Crystal record: EuPbS2 (R-3m)

EuPbS2 was derived from YbPbTe2 (R-3m; itself made from YbTe by substitution) by replacing Te by S, then replacing Yb by Eu.

The geometry is from PBEsol (VASP, 520 eV cutoff) under symmetry constraints. Values from the machine-learned potential SevenNet-0 follow a separate relaxation.

Computing times, on virtual CPUs of a shared server
Method | k-points | One run
PBEsol (VASP) | 11×11×11 | 5.5 min on 6 CPUs
r2SCAN+rVV10 (VASP) | 11×11×11 | 13 min on 4 CPUs
SevenNet-0 | n/a | under 1 s on 1 CPU
One run is the wall time to compute the 4-atom cell from scratch, at fixed geometry with those k-points, plus any analysis of its bands, orbitals and charges, which differs between methods.

The formation energy's elemental references include the S8 molecule. PBEsol: The 4f electrons are frozen in the core as in Yb2+, so there are no 4f levels or moments; without U the 4f levels lie too near the Fermi level. Bulk EuPbS2 was computed with parallel spins. At its relaxed geometry under PBEsol, one antiparallel start ends about 15 meV per magnetic atom higher, and no other order was tried.

data_EuPbS2
_symmetry_space_group_name_H-M 'R-3m'
_symmetry_Int_Tables_number 166
_cell_length_a 4.132
_cell_length_b 4.132
_cell_length_c 20.347
_cell_angle_alpha 90
_cell_angle_beta 90
_cell_angle_gamma 120
loop_
_atom_site_label
_atom_site_fract_x
_atom_site_fract_y
_atom_site_fract_z
S1 0 0 0.2456
Eu1 0 0 0.5
Pb1 0 0 0

Eu has 6 S at 2.88 Å; Pb has 6 S at 2.98 Å.

Property | Method and value
Formation energy (eV/atom) | PBEsol gives −1.373, SevenNet-0 gives −1.341
Spin moment per atom (μB) | PBEsol gives 1.75
Volume per atom (Å³) | PBEsol gives 25.07, SevenNet-0 gives 26.85
Bulk modulus (GPa) | SevenNet-0 gives 49

It has no band gap in PBEsol.

At 0 K, SevenNet-0 finds no imaginary vibration in a supercell of 16 atoms.